Relaxed structures: ScCo4Zn

One point defect at a time was put into ScCo4Zn: Co-on-Sc antisite; Zn vacancy; Co-on-Zn antisite. The perfect cell has 24 atoms. Its lattice was held, and the atoms relaxed.

A neutral Co-on-Sc antisite in ScCo4Zn (F-43m), 24-atom cell, spin-polarized, relaxed in r2SCAN:
{"group": "P-43m", "cell": {"a": 6.762}, "sites": [["Co", "1a", 0, 0, 0], ["Co", "4e", 0.375, 0.375, 0.625], ["Co", "12i", 0.1222, 0.1222, 0.6313], ["Sc", "3c", 0, 0.5, 0.5], ["Zn", "4e", 0.2436, 0.2436, 0.2436]]}

A neutral Co-on-Sc antisite in ScCo4Zn (F-43m), 24-atom cell, spin-polarized, relaxed in PBEsol:
{"group": "P-43m", "cell": {"a": 6.662}, "sites": [["Co", "1a", 0, 0, 0], ["Co", "4e", 0.375, 0.375, 0.625], ["Co", "12i", 0.1214, 0.1214, 0.6308], ["Sc", "3c", 0, 0.5, 0.5], ["Zn", "4e", 0.243, 0.243, 0.243]]}

A neutral Zn vacancy in ScCo4Zn (F-43m), 24-atom cell, spin-polarized, relaxed in r2SCAN:
{"group": "P-43m", "cell": {"a": 6.762}, "sites": [["Co", "4e", 0.3754, 0.3754, 0.3754], ["Co", "12i", 0.1272, 0.1272, 0.379], ["Sc", "4e", 0.2414, 0.2414, 0.7586], ["Zn", "3c", 0, 0.5, 0.5]]}

A neutral Zn vacancy in ScCo4Zn (F-43m), 24-atom cell, spin-polarized, relaxed in PBEsol:
{"group": "P-43m", "cell": {"a": 6.662}, "sites": [["Co", "4e", 0.375, 0.375, 0.375], ["Co", "12i", 0.1291, 0.1291, 0.3815], ["Sc", "4e", 0.2393, 0.2393, 0.7607], ["Zn", "3c", 0, 0.5, 0.5]]}

A neutral Co-on-Zn antisite in ScCo4Zn (F-43m), 24-atom cell, spin-polarized, relaxed in r2SCAN:
{"group": "P-43m", "cell": {"a": 6.762}, "sites": [["Co", "1a", 0, 0, 0], ["Co", "4e", 0.3745, 0.3745, 0.3745], ["Co", "12i", 0.1245, 0.1245, 0.3744], ["Sc", "4e", 0.2471, 0.2471, 0.7529], ["Zn", "3c", 0, 0.5, 0.5]]}

A neutral Co-on-Zn antisite in ScCo4Zn (F-43m), 24-atom cell, spin-polarized, relaxed in PBEsol:
{"group": "P-43m", "cell": {"a": 6.662}, "sites": [["Co", "1a", 0, 0, 0], ["Co", "4e", 0.3738, 0.3738, 0.3738], ["Co", "12i", 0.1248, 0.1248, 0.3732], ["Sc", "4e", 0.2475, 0.2475, 0.7525], ["Zn", "3c", 0, 0.5, 0.5]]}
